Relaxed structures: Co3Sn2

Biaxial strain was applied to Co3Sn2 in the (0001) plane. Positive strain is tensile. The atoms and the rest of the lattice relaxed, so that the only stress is the imposed one.

Co3Sn2 (R-3m), spin-polarized, relaxed in PBE (SIESTA) (doubtful):
{"group": "R-3m", "cell": {"a": 5.312, "c": 19.19}, "sites": [["Co", "18h", 0.0122, 0.5061, 0.1123], ["Sn", "6c", 0, 0, 0.1086], ["Sn", "6c", 0, 0, 0.3308]]}

Co3Sn2 (R-3m), +1.5% biaxial strain in the (0001) plane, spin-polarized, relaxed in PBEsol (VASP):
{"group": "R-3m", "cell": {"a": 5.289, "c": 18.568}, "sites": [["Co", "18h", 0.0113, 0.5057, 0.1118], ["Sn", "6c", 0, 0, 0.1088], ["Sn", "6c", 0, 0, 0.3312]]}

Co3Sn2 (R-3m), +1.5% biaxial strain in the (0001) plane, spin-polarized, relaxed in PBE (SIESTA) (doubtful):
{"group": "R-3m", "cell": {"a": 5.392, "c": 19.066}, "sites": [["Co", "18h", 0.0135, 0.5068, 0.1129], ["Sn", "6c", 0, 0, 0.1077], ["Sn", "6c", 0, 0, 0.3307]]}

Co3Sn2 (R-3m), +3% biaxial strain in the (0001) plane, spin-polarized, relaxed in PBEsol (VASP):
{"group": "R-3m", "cell": {"a": 5.368, "c": 18.406}, "sites": [["Co", "18h", 0.0141, 0.5071, 0.1118], ["Sn", "6c", 0, 0, 0.1089], ["Sn", "6c", 0, 0, 0.3305]]}

Co3Sn2 (R-3m), +3% biaxial strain in the (0001) plane, spin-polarized, relaxed in PBE (SIESTA) (doubtful):
{"group": "R-3m", "cell": {"a": 5.472, "c": 18.893}, "sites": [["Co", "18h", 0.0156, 0.5078, 0.1134], ["Sn", "6c", 0, 0, 0.1067], ["Sn", "6c", 0, 0, 0.3305]]}

Co3Sn2 (R-3m), +4.5% biaxial strain in the (0001) plane, spin-polarized, relaxed in PBEsol (VASP):
{"group": "R-3m", "cell": {"a": 5.446, "c": 18.244}, "sites": [["Co", "18h", 0.0176, 0.5088, 0.1119], ["Sn", "6c", 0, 0, 0.109], ["Sn", "6c", 0, 0, 0.3297]]}

Co3Sn2 (R-3m), +4.5% biaxial strain in the (0001) plane, spin-polarized, relaxed in PBE (SIESTA) (doubtful):
{"group": "R-3m", "cell": {"a": 5.551, "c": 18.734}, "sites": [["Co", "18h", 0.0191, 0.5095, 0.1138], ["Sn", "6c", 0, 0, 0.1064], ["Sn", "6c", 0, 0, 0.3299]]}

Co3Sn2 (R-3m), +4.5% biaxial strain in the (0001) plane, other dimensions held, spin-polarized, relaxed in PBEsol (VASP):
{"group": "R-3m", "cell": {"a": 5.446, "c": 18.737}, "sites": [["Co", "18h", 0.0204, 0.5102, 0.1116], ["Sn", "6c", 0, 0, 0.1124], ["Sn", "6c", 0, 0, 0.3292]]}

Co3Sn2 (R-3m), +4.5% biaxial strain in the (0001) plane, other dimensions held, spin-polarized, relaxed in PBE (SIESTA) (doubtful):
{"group": "R-3m", "cell": {"a": 5.551, "c": 19.186}, "sites": [["Co", "18h", 0.0205, 0.5103, 0.1136], ["Sn", "6c", 0, 0, 0.1094], ["Sn", "6c", 0, 0, 0.3297]]}
